Magnetic moments of Mn6Ni8Au8Si7 (Fm-3m)

The starting structure is that of Ta6Ni16Si7 (Fm-3m), with Ta replaced by Mn, and the Ni on one of its sites replaced by Au.

Method
VASP relaxed the atoms and the lattice in PBE, with PBE PAW potentials (Si, Mn_pv, Ni_pv, Au), a 520 eV cutoff, Gaussian smearing of 0.1 eV and 4×4×4 k-points along the computed cell's own vectors. The spins are collinear and spin–orbit coupling is left out, so no moment has an orbital part. An atom's moment is the part within a sphere round it, so the atoms' moments needn't add up to the cell's. In a test, such moments on V to Ni lay typically 0.2 to 0.4 μB from measured ordered moments. In a test, a search of spin orders like the one below ended with antiparallel spins for three in four known antiferromagnets, and with parallel ones for seven in eight ferromagnets.

Computing times, on virtual CPUs of a shared Intel Xeon server
Method | k-points | Work | Runs | Total CPU time
PBE (VASP) | 4×4×4 | 1 cell of 29 atoms, relaxed | 4 | 4.3 h
A total includes any relaxation, mostly from another method's geometry, and further runs for band edges, spin states, other properties or references, whose cells and meshes can differ.

The PBE formation energy is against the pure elements, each relaxed by the same method, and has no fitted corrections. In a test on known compounds, such values lay typically 0.05 eV per atom from measured enthalpies, and over 0.18 in one case of ten. It doesn't show whether the crystal is stable against other compounds.

Results
Net spin moment of the 29-atom cell: PBE gives 24.29 μB
Formation energy: PBE gives −0.117 eV/atom
Volume: PBE gives 14.23 Å³ per atom

In PBE the state given has parallel spins, and no gap or one of under 0.1 eV. Its spins started with sizes of 4 μB on Mn and 1.5 μB on Ni. The crystal was first relaxed from a start with parallel spins, and two other patterns of signs were then tried at that geometry. The first state is the one given. The nearest other had antiparallel spins that don't cancel, with a net moment of 16.01 μB for this cell, and lay 10 meV per atom of Mn above it. So small a difference leaves the true order open. The relaxation kept the symmetry of the atoms and their starting spins. Any distortions of under 0.02 Å were then averaged out.

Structure
The crystal is cubic (Fm-3m). Its 29-atom cell in JSON:
{"lattice_angstrom": [[0.0, 5.9098, 5.9098], [5.9098, 0.0, 5.9098], [5.9098, 5.9098, 0.0]], "species": ["Si", "Si", "Si", "Si", "Si", "Si", "Si", "Mn", "Mn", "Mn", "Mn", "Mn", "Mn", "Ni", "Ni", "Ni", "Ni", "Ni", "Ni", "Ni", "Ni", "Au", "Au", "Au", "Au", "Au", "Au", "Au", "Au"], "fractional": [[0.0, 0.0, 0.0], [0.0, 0.0, 0.5], [0.5, 0.5, 0.0], [0.0, 0.5, 0.0], [0.5, 0.0, 0.0], [0.0, 0.5, 0.5], [0.5, 0.0, 0.5], [0.3237, 0.6763, 0.3237], [0.6763, 0.6763, 0.3237], [0.3237, 0.3237, 0.6763], [0.3237, 0.6763, 0.6763], [0.6763, 0.3237, 0.3237], [0.6763, 0.3237, 0.6763], [0.9716, 0.3428, 0.3428], [0.3428, 0.9716, 0.3428], [0.3428, 0.3428, 0.9716], [0.6572, 0.0284, 0.6572], [0.6572, 0.6572, 0.0284], [0.0284, 0.6572, 0.6572], [0.3428, 0.3428, 0.3428], [0.6572, 0.6572, 0.6572], [0.8779, 0.8779, 0.8779], [0.6337, 0.1221, 0.1221], [0.1221, 0.6337, 0.1221], [0.1221, 0.1221, 0.6337], [0.8779, 0.3663, 0.8779], [0.8779, 0.8779, 0.3663], [0.3663, 0.8779, 0.8779], [0.1221, 0.1221, 0.1221]]}

Spin moments in μB, in the same order of atoms:
PBE: 0.01 −0.02 −0.02 −0.02 −0.02 −0.02 −0.02 3.74 3.74 3.74 3.74 3.74 3.74 0.20 0.20 0.20 0.20 0.20 0.20 0.20 0.20 −0.01 −0.01 −0.01 −0.01 −0.01 −0.01 −0.01 −0.01